Relaxed structures: Cu2CdSnS2Se2

In Cu2CdSnS2Se2, one Se atom in 8 was replaced by P, Cl or I. All runs used one cell of 32 atoms, in which the atoms and the lattice relaxed.

P substituting for Se in Cu2CdSnS2Se2 (Fmm2), 1 in 8, relaxed in r2SCAN:
32
Lattice="0 7.9952 0 8.0651 3.9976 5.6075 8.0688 3.9976 -5.6129" pbc="T T T"
Cd 4.162 3.998 -2.674
Sn 7.948 3.998 -2.74
Sn 4.03 7.995 -2.626
Sn 12.106 7.995 -2.644
Cd 12.085 11.993 -2.59
Cd 8.078 7.995 -2.547
S 8.071 5.889 -1.129
S 4.026 6.061 -1.117
S 12.11 6.076 -1.105
S 4.026 9.929 -1.117
S 12.11 9.914 -1.105
S 8.071 10.101 -1.129
Cu 2.015 1.99 -0.007
Cu 2.015 6.005 -0.007
Cu 6.053 5.998 -0.031
Cu 10.082 5.996 -0.023
Cu 6.053 9.992 -0.031
Cu 10.082 9.994 -0.023
Cu 14.129 9.882 0.099
Cu 14.129 14.103 0.099
P 14.113 7.995 1.304
Se 2.047 3.998 1.369
Se 6.028 3.998 1.364
Se 1.981 7.995 1.377
Se 6.073 7.995 1.36
Se 10.061 7.995 1.361
Se 10.111 11.993 1.368
Se 14.095 11.993 1.361
Sn 8.075 7.995 2.953
Cd 8.069 11.993 3.047
S 8.054 6.088 4.514
S 8.054 9.903 4.514

P substituting for Se in Cu2CdSnS2Se2 (Fmm2), 1 in 8, relaxed in PBEsol:
32
Lattice="0 7.9233 0 7.9866 3.9617 5.5805 7.9894 3.9617 -5.5846" pbc="T T T"
Cd 4.125 3.962 -2.656
Sn 7.864 3.962 -2.73
Sn 3.993 7.923 -2.61
Sn 11.989 7.923 -2.628
Cd 11.97 11.885 -2.574
Cd 7.997 7.923 -2.532
S 7.993 5.849 -1.104
S 3.986 5.985 -1.091
S 11.992 6.002 -1.075
S 11.992 9.845 -1.075
S 3.986 9.862 -1.091
S 7.993 9.998 -1.104
Cu 1.995 1.974 -0.006
Cu 1.995 5.949 -0.006
Cu 5.992 5.943 -0.029
Cu 9.984 5.941 -0.019
Cu 5.992 9.904 -0.029
Cu 9.984 9.905 -0.019
Cu 13.985 9.809 0.08
Cu 13.985 13.961 0.08
Se 2.009 3.962 1.345
Se 5.989 3.962 1.339
Se 5.998 7.923 1.333
Se 9.985 7.923 1.336
P 13.958 7.923 1.274
Se 9.995 11.885 1.344
Se 13.977 11.885 1.337
Se 1.979 7.923 1.353
Sn 7.999 7.923 2.94
Cd 7.991 11.885 3.037
S 7.974 6.017 4.515
S 7.974 9.83 4.515

P substituting for Se in Cu2CdSnS2Se2 (Fmm2), 1 in 8, relaxed in HSE06:
32
Lattice="0 7.9865 0 8.1338 3.9933 5.6409 8.1409 3.9933 -5.6513" pbc="T T T"
Se 10.125 11.98 -4.229
Cd 4.172 3.993 -2.685
Sn 8.038 3.993 -2.75
Sn 12.217 7.987 -2.676
Sn 4.058 7.987 -2.648
Cd 8.171 7.987 -2.572
Cd 12.191 11.98 -2.617
S 8.14 5.875 -1.167
S 4.066 6.072 -1.156
S 4.066 9.901 -1.156
S 8.14 10.098 -1.167
S 12.215 6.087 -1.146
S 12.215 9.887 -1.146
Cu 2.035 1.984 -0.007
Cu 2.035 6.003 -0.007
Cu 6.11 5.995 -0.031
Cu 10.167 5.995 -0.025
Cu 6.11 9.978 -0.031
Cu 10.167 9.978 -0.025
Cu 14.249 9.87 0.082
Cu 14.249 14.09 0.082
Se 2.081 3.993 1.409
Se 6.067 3.993 1.405
Se 6.133 7.987 1.409
Se 10.128 7.987 1.409
P 14.238 7.987 1.36
Se 10.214 11.98 1.405
Se 14.211 11.98 1.4
Sn 8.136 7.987 2.965
Cd 8.139 11.98 3.045
S 8.125 6.09 4.506
S 8.125 9.883 4.506

Cl substituting for Se in Cu2CdSnS2Se2 (Fmm2), 1 in 8, relaxed in r2SCAN:
32
Lattice="0 7.9944 0 8.0148 3.9972 5.864 7.8462 3.9972 -5.6206" pbc="T T T"
Se 5.942 7.994 -4.228
Se 9.438 11.992 -4.174
Cd 11.546 11.992 -2.678
Sn 3.972 7.994 -2.588
Cd 4.334 3.997 -2.548
Sn 11.839 7.994 -2.518
Cd 7.917 7.994 -2.397
Sn 7.403 3.997 -2.323
S 11.83 5.98 -1.095
S 11.83 10.009 -1.095
S 4.007 6.084 -1.031
S 4.007 9.905 -1.031
S 8.056 5.977 -0.872
S 8.056 10.012 -0.872
Cu 13.82 10.198 -0.008
Cu 13.82 13.785 -0.008
Cu 1.973 1.97 0.085
Cu 1.973 6.024 0.085
Cu 6.012 6.035 0.141
Cu 6.012 9.954 0.141
Cu 10.008 6.041 0.284
Cu 10.008 9.948 0.284
Cl 13.6 7.994 0.943
Se 2.037 3.997 1.435
Se 5.982 3.997 1.496
Se 5.982 7.994 1.557
Se 10.041 11.992 1.603
Se 10.145 7.994 1.7
Sn 8.02 7.994 3.123
Cd 7.964 3.997 3.244
S 8.044 6.102 4.686
S 8.044 9.887 4.686

Cl substituting for Se in Cu2CdSnS2Se2 (Fmm2), 1 in 8, relaxed in PBEsol:
32
Lattice="0 7.9107 0 7.9455 3.9553 5.8221 7.7863 3.9553 -5.5913" pbc="T T T"
Se 5.915 7.911 -4.242
Se 9.371 11.866 -4.164
Cd 11.448 11.866 -2.655
Sn 3.947 7.911 -2.588
Cd 4.248 3.955 -2.505
Sn 11.75 7.911 -2.511
Cd 7.85 7.911 -2.403
Sn 7.313 3.955 -2.323
S 11.748 9.917 -1.07
S 11.748 13.815 -1.07
S 3.976 6.013 -1.001
S 3.976 9.809 -1.001
S 7.99 5.93 -0.867
S 7.99 9.891 -0.867
Cu 13.727 10.058 -0.003
Cu 13.727 13.674 -0.003
Cu 1.964 1.947 0.077
Cu 1.964 5.963 0.077
Cu 5.964 5.967 0.128
Cu 5.964 9.854 0.128
Cu 9.928 5.981 0.264
Cu 9.928 9.84 0.264
Cl 13.474 7.911 0.96
Se 2.007 3.955 1.402
Se 5.951 3.955 1.458
Se 5.901 7.911 1.522
Se 9.943 11.866 1.551
Se 10.068 7.911 1.665
Sn 7.937 7.911 3.098
Cd 7.907 3.955 3.209
S 7.986 6.017 4.671
S 7.986 9.804 4.671

I substituting for Se in Cu2CdSnS2Se2 (Fmm2), 1 in 8, relaxed in r2SCAN:
32
Lattice="0 8.1327 0 8.1262 4.0664 5.7095 8.0902 4.0664 -5.6585" pbc="T T T"
Sn 4.074 8.133 -2.674
Sn 12.143 8.133 -2.671
Cd 12.071 12.199 -2.655
Cd 8.137 8.133 -2.587
Sn 8.244 12.199 -2.405
Cd 3.842 4.066 -2.346
S 12.107 6.158 -1.154
S 12.107 10.107 -1.154
S 4.092 6.227 -1.071
S 4.092 10.038 -1.071
S 8.139 6.17 -0.975
S 8.139 10.096 -0.975
Cu 14.152 10.393 -0.211
Cu 14.152 14.005 -0.211
Cu 2.028 2.028 -0.004
Cu 2.028 6.104 -0.004
Cu 6.108 6.116 0.058
Cu 10.158 6.121 0.08
Cu 6.108 10.149 0.058
Cu 10.158 10.144 0.08
Se 2.065 4.066 1.349
Se 1.977 8.133 1.318
Se 6.07 4.066 1.391
Se 6.086 8.133 1.434
I 14.109 8.133 1.357
Se 10.204 12.199 1.416
Se 14.207 12.199 1.413
Se 10.157 8.133 1.48
Sn 8.097 8.133 2.998
Cd 8.126 12.199 3.069
S 8.149 6.193 4.533
S 8.149 10.072 4.533

I substituting for Se in Cu2CdSnS2Se2 (Fmm2), 1 in 8, relaxed in PBEsol:
32
Lattice="0 8.0657 0 8.0384 4.0329 5.6608 8.0165 4.0329 -5.6296" pbc="T T T"
Sn 4.027 8.066 -2.666
Sn 12.024 8.066 -2.666
Cd 8.051 8.066 -2.592
Cd 11.969 12.099 -2.627
Cd 3.815 4.033 -2.355
Sn 8.211 12.099 -2.391
S 11.99 6.097 -1.131
S 4.044 6.157 -1.054
S 4.044 9.975 -1.054
S 11.99 10.035 -1.131
S 8.041 6.134 -0.973
S 8.041 9.997 -0.973
Cu 14.022 10.273 -0.198
Cu 14.022 13.924 -0.198
Cu 2.006 2.016 -0.011
Cu 2.006 6.05 -0.011
Cu 6.033 6.063 0.053
Cu 10.049 6.068 0.06
Cu 6.033 10.068 0.053
Cu 10.049 10.064 0.06
Se 2.02 4.033 1.315
Se 1.988 8.066 1.285
I 13.999 8.066 1.342
Se 6.021 4.033 1.352
Se 6.001 8.066 1.391
Se 10.069 8.066 1.423
Se 10.07 12.099 1.363
Se 14.071 12.099 1.359
Sn 8.015 8.066 2.966
Cd 8.039 12.099 3.04
S 8.063 6.12 4.512
S 8.063 10.011 4.512

I substituting for Se in Cu2CdSnS2Se2 (Fmm2), 1 in 8, relaxed in HSE06:
32
Lattice="0 8.1619 0 8.2006 4.081 5.7243 8.1576 4.081 -5.6636" pbc="T T T"
Sn 4.109 8.162 -2.677
Sn 12.25 8.162 -2.676
Cd 12.177 12.243 -2.667
Cd 8.216 8.162 -2.583
Cd 3.88 4.081 -2.362
Sn 8.285 12.243 -2.412
S 12.214 6.203 -1.193
S 12.214 10.121 -1.193
S 4.127 6.267 -1.112
S 4.127 10.057 -1.112
S 8.222 6.184 -1.005
S 8.222 10.14 -1.005
Cu 14.27 10.42 -0.188
Cu 14.27 14.066 -0.188
Cu 2.039 2.029 0.012
Cu 2.039 6.133 0.012
Cu 6.17 6.145 0.062
Cu 10.253 6.15 0.092
Cu 6.17 10.179 0.062
Cu 10.253 10.174 0.092
Se 2.107 4.081 1.386
Se 6.109 4.081 1.43
Se 1.979 8.162 1.368
I 14.217 8.162 1.368
Se 6.161 8.162 1.477
Se 10.23 8.162 1.524
Se 10.315 12.243 1.464
Se 14.317 12.243 1.467
Sn 8.173 8.162 3.009
Cd 8.197 12.243 3.073
S 8.216 6.23 4.516
S 8.216 10.094 4.516
